Relaxed structures: MoSi3C4

Films of MoSi3C4 with (11-20) faces were cut to different thicknesses. Each has the bulk's composition, and bare surfaces. Indices refer to the conventional cell of the ordered crystal (P3m1). The in-plane lattice was held at the bulk's, and all atoms relaxed.

The (11-20) surface of MoSi3C4 (P3m1), 4.6 Å film, relaxed in PBEsol (VASP):
24
Lattice="10.5995 0 0 0 5.3497 0 0 0 16.0891" pbc="T T F"
C 2.824 0.823 6.461
C 5.38 2.61 6.462
C 0.005 2.705 6.518
C 7.955 4.449 6.499
Si 4.627 1.002 6.703
Si 7.144 2.858 6.699
Mo 1.895 2.582 6.761
Si 9.704 4.261 6.757
Si 7.336 0.005 8.045
C 10.454 0.036 8.045
Mo 1.959 0.065 8.045
C 7.962 1.785 8.045
Si 9.889 1.819 8.045
Si 4.832 3.503 8.045
C 2.976 3.761 8.045
C 5.431 5.294 8.045
Mo 1.895 2.582 9.328
Si 9.704 4.261 9.332
Si 4.627 1.002 9.387
Si 7.144 2.858 9.39
C 2.824 0.823 9.628
C 5.38 2.61 9.627
C 0.005 2.705 9.571
C 7.955 4.449 9.59

The (11-20) surface of MoSi3C4 (P3m1), 6.2 Å film, relaxed in PBEsol (VASP):
32
Lattice="10.5995 0 0 0 5.3497 0 0 0 17.6337" pbc="T T F"
C 2.87 0.807 6.407
C 5.368 2.629 6.479
Mo 1.966 2.525 6.601
C 0.044 2.69 6.576
C 7.992 4.362 6.586
Si 7.126 2.808 6.741
Si 4.619 1.02 6.763
Si 9.75 4.256 6.803
C 7.925 1.743 8.006
Si 9.839 1.777 7.986
Si 4.741 3.561 7.957
C 2.864 3.723 7.983
Si 7.3 5.332 8.009
C 10.422 0.02 8.072
Mo 1.912 0.231 8.08
C 5.402 5.313 8.058
C 5.402 2.638 9.575
Si 7.3 2.658 9.625
C 10.422 2.695 9.562
Mo 1.912 2.906 9.553
C 7.925 4.418 9.628
Si 9.839 4.452 9.648
Si 4.741 0.886 9.677
C 2.864 1.048 9.65
Si 9.75 1.581 10.831
Si 7.126 0.133 10.892
Si 4.619 3.695 10.87
C 7.992 1.688 11.048
Mo 1.966 5.2 11.033
C 0.044 0.016 11.058
C 2.87 3.482 11.227
C 5.368 5.304 11.155

The (11-20) surface of MoSi3C4 (P3m1), 7.7 Å film, relaxed in PBEsol (VASP):
40
Lattice="10.5995 0 0 0 5.3497 0 0 0 19.1783" pbc="T T F"
C 2.862 0.817 6.377
C 5.341 2.654 6.509
C 7.987 4.391 6.546
C 0.02 2.681 6.574
Si 4.621 1.028 6.736
Mo 1.934 2.542 6.706
Si 7.106 2.851 6.748
Si 9.736 4.242 6.802
Mo 1.936 0.137 7.984
C 7.928 1.769 8.015
Si 9.856 1.784 8.023
Si 4.738 3.572 8.022
C 5.428 5.322 8.031
Si 7.321 5.348 7.999
C 10.439 0.02 8.055
C 2.848 3.686 8.109
C 2.939 0.809 9.589
Si 4.815 0.888 9.589
Mo 1.908 2.597 9.589
C 5.373 2.692 9.589
Si 7.286 2.697 9.589
C 10.418 2.684 9.589
C 7.896 4.485 9.589
Si 9.807 4.453 9.589
C 10.439 0.02 11.123
C 2.848 3.686 11.07
C 5.428 5.322 11.148
Mo 1.936 0.137 11.194
C 7.928 1.769 11.163
Si 9.856 1.784 11.156
Si 4.738 3.572 11.157
Si 7.321 5.348 11.179
Si 4.621 1.028 12.443
Si 7.106 2.851 12.43
Si 9.736 4.242 12.376
Mo 1.934 2.542 12.472
C 0.02 2.681 12.604
C 7.987 4.391 12.632
C 5.341 2.654 12.669
C 2.862 0.817 12.801
